Relaxed structures: SnGe3Te4

In SnGe3Te4, every Te atom was replaced by S or Se. Each began in the structure of SnGe3Te4, and the atoms and the lattice relaxed within its symmetry.

SnGe3Te4 (Pmmm), unstable to distortion according to a learned potential, relaxed in PBEsol (GPAW):
{"group": "Pmmm", "cell": {"a": 4.23, "b": 6.007, "c": 8.488}, "sites": [["Ge", "1c", 0, 0, 0.5], ["Ge", "2t", 0.5, 0.5, 0.2527], ["Sn", "1a", 0, 0, 0], ["Te", "1e", 0, 0.5, 0], ["Te", "1g", 0, 0.5, 0.5], ["Te", "2s", 0.5, 0, 0.2627]]}

SnGe3Te4 (Pmmm), unstable to distortion according to a learned potential, relaxed in rSCAN (VASP):
{"group": "Pmmm", "cell": {"a": 4.293, "b": 6.095, "c": 8.613}, "sites": [["Ge", "1c", 0, 0, 0.5], ["Ge", "2t", 0.5, 0.5, 0.2532], ["Sn", "1a", 0, 0, 0], ["Te", "1e", 0, 0.5, 0], ["Te", "1g", 0, 0.5, 0.5], ["Te", "2s", 0.5, 0, 0.2619]]}

SnGe3S4 (Pmmm), unstable to distortion according to a learned potential, relaxed in PBEsol (GPAW):
{"group": "Pmmm", "cell": {"a": 3.835, "b": 5.449, "c": 7.714}, "sites": [["Ge", "1c", 0, 0, 0.5], ["Ge", "2t", 0.5, 0.5, 0.255], ["S", "1e", 0, 0.5, 0], ["S", "1g", 0, 0.5, 0.5], ["S", "2s", 0.5, 0, 0.2643], ["Sn", "1a", 0, 0, 0]]}

SnGe3Se4 (Pmmm), unstable to distortion according to a learned potential, relaxed in r2SCAN (VASP):
{"group": "Pmmm", "cell": {"a": 4.044, "b": 5.729, "c": 8.1}, "sites": [["Ge", "1c", 0, 0, 0.5], ["Ge", "2t", 0.5, 0.5, 0.2544], ["Se", "1e", 0, 0.5, 0], ["Se", "1g", 0, 0.5, 0.5], ["Se", "2s", 0.5, 0, 0.2628], ["Sn", "1a", 0, 0, 0]]}

SnGe3Se4 (Pmmm), unstable to distortion according to a learned potential, relaxed in PBEsol (GPAW):
{"group": "Pmmm", "cell": {"a": 3.997, "b": 5.665, "c": 8.01}, "sites": [["Ge", "1c", 0, 0, 0.5], ["Ge", "2t", 0.5, 0.5, 0.2539], ["Se", "1e", 0, 0.5, 0], ["Se", "1g", 0, 0.5, 0.5], ["Se", "2s", 0.5, 0, 0.2632], ["Sn", "1a", 0, 0, 0]]}

SnGe3Se4 (Pmmm), unstable to distortion according to a learned potential, relaxed in rSCAN (VASP):
{"group": "Pmmm", "cell": {"a": 4.046, "b": 5.732, "c": 8.102}, "sites": [["Ge", "1c", 0, 0, 0.5], ["Ge", "2t", 0.5, 0.5, 0.2544], ["Se", "1e", 0, 0.5, 0], ["Se", "1g", 0, 0.5, 0.5], ["Se", "2s", 0.5, 0, 0.2624], ["Sn", "1a", 0, 0, 0]]}
